Relaxed structures: IrP2

Films of IrP2 with (010) faces were cut to different thicknesses. Each has the bulk's composition, and bare surfaces. The in-plane lattice was held at the bulk's, and all atoms relaxed.

IrP2 (P21/c), relaxed in r2SCAN+D3(BJ)-ATM:
{"group": "P2_1/c", "cell": {"a": 5.753, "b": 5.792, "c": 5.855, "beta": 111.36}, "sites": [["Ir", "4e", 0.228, 0.001, 0.2083], ["P", "4e", 0.1657, 0.1235, 0.8115], ["P", "4e", 0.3421, 0.6185, 0.1296]]}

The (010) surface of IrP2 (P21/c), 5.8 Å film, relaxed in r2SCAN:
12
Lattice="5.8691 0.0036 0 -2.1059 5.3752 0 0 0 17.3295" pbc="T T F"
P 4.442 0.951 6.477
P 0.835 3.441 6.576
Ir 2.969 4.222 7.34
Ir 0.71 1.207 7.36
P 2.982 1.864 7.84
P -0.649 4.451 7.869
P 0.047 1.863 9.49
P 2.286 4.453 9.46
Ir 3.644 1.209 9.969
Ir 0.034 4.22 9.99
P 3.77 3.442 10.753
P 1.508 0.949 10.852

The (010) surface of IrP2 (P21/c), 5.8 Å film, relaxed in PBEsol:
12
Lattice="5.8481 0.0008 0 -2.1008 5.3357 0 0 0 17.3295" pbc="T T F"
P 4.416 0.945 6.481
P 0.85 3.411 6.584
Ir 2.965 4.19 7.336
Ir 0.699 1.197 7.361
P 2.954 1.853 7.85
P -0.642 4.414 7.874
P 0.03 1.852 9.48
P 2.282 4.415 9.456
Ir 3.623 1.197 9.969
Ir 0.041 4.19 9.993
P 3.774 3.411 10.746
P 1.492 0.944 10.848

The (010) surface of IrP2 (P21/c), 5.8 Å film, relaxed in r2SCAN+D3(BJ)-ATM:
12
Lattice="5.8534 0.0072 0 -2.0969 5.3569 0 0 0 17.3295" pbc="T T F"
P 4.427 0.954 6.475
P 0.834 3.433 6.573
Ir 2.966 4.209 7.339
Ir 0.709 1.203 7.36
P 2.974 1.859 7.844
P -0.641 4.434 7.872
P 0.047 1.856 9.486
P 2.286 4.438 9.457
Ir 3.636 1.207 9.97
Ir 0.039 4.206 9.99
P 3.761 3.437 10.756
P 1.5 0.95 10.855

The (010) surface of IrP2 (P21/c), 8.7 Å film, relaxed in r2SCAN:
18
Lattice="5.8691 0.0036 0 -2.1059 5.3752 0 0 0 20.2217" pbc="T T F"
P 4.419 0.977 6.423
P 0.846 3.437 6.566
Ir 2.953 4.257 7.345
Ir 0.686 1.217 7.351
P 2.975 1.87 7.851
P -0.642 4.469 7.883
P 0.028 1.851 9.42
P 2.258 4.491 9.413
Ir 3.679 1.239 10.116
Ir 0.084 4.14 10.105
P 1.505 0.888 10.808
P 3.735 3.528 10.801
P 4.405 0.91 12.339
P 0.788 3.509 12.371
Ir 0.81 1.121 12.877
Ir 3.077 4.162 12.87
P 2.917 1.942 13.656
P -0.656 4.402 13.799

The (010) surface of IrP2 (P21/c), 8.7 Å film, relaxed in PBEsol:
18
Lattice="5.8481 0.0008 0 -2.1008 5.3357 0 0 0 20.2217" pbc="T T F"
P 4.401 0.959 6.424
P 0.875 3.39 6.583
Ir 2.961 4.214 7.344
Ir 0.686 1.192 7.357
P 2.962 1.844 7.861
P -0.624 4.418 7.889
P 0.014 1.837 9.415
P 2.26 4.453 9.412
Ir 3.657 1.23 10.111
Ir 0.09 4.106 10.111
P 1.487 0.883 10.81
P 3.733 3.499 10.807
P 4.371 0.918 12.332
P 0.785 3.493 12.36
Ir 0.786 1.123 12.878
Ir 3.061 4.145 12.865
P 2.872 1.947 13.638
P -0.653 4.377 13.798

The (010) surface of IrP2 (P21/c), 8.7 Å film, relaxed in r2SCAN+D3(BJ)-ATM:
18
Lattice="5.8534 0.0072 0 -2.0969 5.3569 0 0 0 20.2217" pbc="T T F"
P 4.403 0.982 6.425
P 0.843 3.43 6.568
Ir 2.949 4.245 7.347
Ir 0.684 1.213 7.354
P 2.966 1.866 7.856
P -0.636 4.453 7.888
P 0.028 1.845 9.421
P 2.258 4.477 9.415
Ir 3.669 1.238 10.115
Ir 0.087 4.126 10.106
P 1.498 0.887 10.807
P 3.729 3.52 10.8
P 4.392 0.911 12.333
P 0.79 3.498 12.365
Ir 0.807 1.119 12.875
Ir 3.072 4.151 12.868
P 2.913 1.934 13.654
P -0.647 4.382 13.797

The (010) surface of IrP2 (P21/c), 11.6 Å film, relaxed in r2SCAN:
24
Lattice="5.8691 0.0036 0 -2.1059 5.3752 0 0 0 23.1136" pbc="T T F"
P 4.426 0.962 6.441
P 0.839 3.44 6.55
Ir 0.693 1.212 7.345
Ir 2.958 4.243 7.336
P 2.978 1.864 7.855
P -0.637 4.461 7.881
P 0.048 1.837 9.42
P 2.273 4.479 9.403
Ir 3.682 1.228 10.117
Ir 0.087 4.141 10.104
P 1.494 0.88 10.816
P 3.736 3.526 10.788
P 4.429 0.882 12.298
P 0.801 3.524 12.325
Ir 0.747 1.227 12.997
Ir 3.022 4.143 13.01
P 2.983 1.838 13.694
P -0.662 4.477 13.71
P 2.298 4.462 15.233
P 0.043 1.862 15.258
Ir 3.628 1.214 15.769
Ir 0.024 4.241 15.778
P 3.774 3.442 16.564
P 1.492 0.96 16.673

The (010) surface of IrP2 (P21/c), 11.6 Å film, relaxed in PBEsol:
24
Lattice="5.8481 0.0008 0 -2.1008 5.3357 0 0 0 23.1136" pbc="T T F"
P 4.404 0.952 6.451
P 0.862 3.403 6.571
Ir 2.959 4.209 7.344
Ir 0.687 1.197 7.356
P 2.956 1.847 7.874
P -0.624 4.42 7.895
P 0.027 1.828 9.419
P 2.269 4.446 9.408
Ir 3.653 1.223 10.119
Ir 0.09 4.112 10.115
P 1.471 0.88 10.822
P 3.73 3.502 10.801
P 4.395 0.88 12.292
P 0.806 3.502 12.313
Ir 0.729 1.223 12.995
Ir 3.014 4.113 12.999
P 2.951 1.828 13.695
P -0.655 4.445 13.706
P 0.032 1.846 15.24
P 2.3 4.42 15.219
Ir 3.611 1.197 15.757
Ir 0.035 4.208 15.77
P 3.786 3.403 16.543
P 1.48 0.952 16.662

The (010) surface of IrP2 (P21/c), 11.6 Å film, relaxed in r2SCAN+D3(BJ)-ATM:
24
Lattice="5.8534 0.0072 0 -2.0969 5.3569 0 0 0 23.1136" pbc="T T F"
P 4.41 0.966 6.443
P 0.836 3.434 6.554
Ir 2.954 4.231 7.343
Ir 0.691 1.209 7.352
P 2.97 1.859 7.865
P -0.63 4.445 7.891
P 0.048 1.83 9.424
P 2.274 4.463 9.408
Ir 3.672 1.226 10.12
Ir 0.093 4.126 10.109
P 1.489 0.878 10.818
P 3.732 3.516 10.792
P 4.416 0.882 12.296
P 0.805 3.513 12.322
Ir 0.745 1.223 12.994
Ir 3.019 4.13 13.005
P 2.975 1.833 13.69
P -0.653 4.46 13.705
P 0.043 1.855 15.249
P 2.296 4.448 15.223
Ir 3.618 1.213 15.762
Ir 0.028 4.227 15.771
P 3.763 3.437 16.56
P 1.484 0.963 16.671

The (010) surface of IrP2 (P21/c), 14.5 Å film, relaxed in r2SCAN:
30
Lattice="5.8691 0.0036 0 -2.1059 5.3752 0 0 0 26.0058" pbc="T T F"
P 4.418 0.974 6.43
P 0.837 3.449 6.55
Ir 0.685 1.223 7.34
Ir 2.953 4.255 7.333
P 2.971 1.874 7.851
P -0.643 4.473 7.876
P 0.043 1.846 9.414
P 2.27 4.485 9.4
Ir 3.683 1.235 10.11
Ir 0.086 4.148 10.099
P 1.493 0.886 10.814
P 3.735 3.533 10.79
P 4.416 0.891 12.287
P 0.785 3.537 12.322
Ir 0.743 1.225 12.995
Ir 3.02 4.154 13.011
P 2.978 1.841 13.684
P -0.653 4.488 13.719
P 0.028 1.845 15.216
P 2.27 4.492 15.192
Ir 3.677 1.231 15.907
Ir 0.08 4.144 15.896
P 1.493 0.894 16.605
P 3.72 3.533 16.592
P 4.406 0.906 18.13
P 0.792 3.505 18.155
Ir 0.81 1.124 18.673
Ir 3.078 4.155 18.665
P 2.926 1.93 19.456
P -0.655 4.405 19.576

The (010) surface of IrP2 (P21/c), 14.5 Å film, relaxed in PBEsol:
30
Lattice="5.8481 0.0008 0 -2.1008 5.3357 0 0 0 26.0058" pbc="T T F"
P 4.402 0.96 6.44
P 0.875 3.399 6.581
Ir 2.964 4.217 7.345
Ir 0.688 1.2 7.354
P 2.96 1.851 7.872
P -0.62 4.425 7.893
P 0.03 1.831 9.417
P 2.275 4.445 9.411
Ir 3.662 1.225 10.117
Ir 0.097 4.112 10.115
P 1.478 0.88 10.826
P 3.739 3.505 10.809
P 4.389 0.884 12.284
P 0.794 3.51 12.317
Ir 0.73 1.217 12.999
Ir 3.017 4.119 13.006
P 2.953 1.826 13.689
P -0.642 4.453 13.722
P 0.008 1.832 15.197
P 2.269 4.457 15.18
Ir 3.65 1.224 15.891
Ir 0.085 4.111 15.889
P 1.472 0.892 16.595
P 3.717 3.506 16.589
P 4.367 0.911 18.112
P 0.787 3.485 18.133
Ir 0.783 1.119 18.66
Ir 3.059 4.136 18.652
P 2.872 1.937 19.425
P -0.655 4.377 19.566

The (010) surface of IrP2 (P21/c), 14.5 Å film, relaxed in r2SCAN+D3(BJ)-ATM:
30
Lattice="5.8534 0.0072 0 -2.0969 5.3569 0 0 0 26.0058" pbc="T T F"
P 4.401 0.979 6.435
P 0.836 3.441 6.558
Ir 0.683 1.22 7.35
Ir 2.949 4.244 7.343
P 2.963 1.87 7.863
P -0.636 4.457 7.889
P 0.042 1.839 9.421
P 2.271 4.47 9.409
Ir 3.672 1.234 10.116
Ir 0.091 4.133 10.107
P 1.487 0.886 10.819
P 3.73 3.525 10.797
P 4.402 0.892 12.288
P 0.787 3.527 12.323
Ir 0.74 1.223 12.996
Ir 3.017 4.141 13.01
P 2.969 1.837 13.683
P -0.646 4.472 13.717
P 0.026 1.839 15.209
P 2.269 4.478 15.186
Ir 3.666 1.231 15.899
Ir 0.084 4.13 15.889
P 1.486 0.894 16.596
P 3.714 3.525 16.584
P 4.393 0.907 18.117
P 0.793 3.494 18.142
Ir 0.807 1.12 18.663
Ir 3.073 4.144 18.656
P 2.921 1.923 19.447
P -0.645 4.385 19.57
